Relaxed structures: Re3Ir

Superlattices of Re3Ir and Re3Ga were built with (001) interfaces. Each has n planes of Ir and then n of Ga, and n was varied. Each stands free: its atoms and lattice relaxed, so the two kinds of layer share one in-plane lattice. The two pure crystals are given unstrained, in the same structure.

Re6GaIr (P4/mmm), 1 + 1 superlattice, unstable to distortion according to a learned potential, relaxed in PBEsol (VASP):
{"group": "P4/mmm", "cell": {"a": 3.865, "c": 7.745}, "sites": [["Ga", "1a", 0, 0, 0], ["Ir", "1d", 0.5, 0.5, 0.5], ["Re", "1b", 0, 0, 0.5], ["Re", "1c", 0.5, 0.5, 0], ["Re", "4i", 0, 0.5, 0.2542]]}

Re6GaIr (P4/nmm), 2 + 2 superlattice, relaxed in PBEsol (VASP):
{"group": "P4/nmm", "origin": 2, "cell": {"a": 3.878, "c": 15.416}, "sites": [["Ga", "2c", 0.25, 0.25, 0.1299], ["Ir", "2c", 0.25, 0.25, 0.6245], ["Re", "2a", 0.25, 0.75, 0], ["Re", "2b", 0.25, 0.75, 0.5], ["Re", "2c", 0.25, 0.25, 0.3691], ["Re", "2c", 0.25, 0.25, 0.8822], ["Re", "4f", 0.25, 0.75, 0.2534]]}

Re3Ga (I4/mmm), unstable to distortion according to a learned potential, relaxed in PBEsol (VASP):
{"group": "I4/mmm", "cell": {"a": 3.778, "c": 8.078}, "sites": [["Ga", "2a", 0, 0, 0], ["Re", "2b", 0, 0, 0.5], ["Re", "4d", 0, 0.5, 0.25]]}
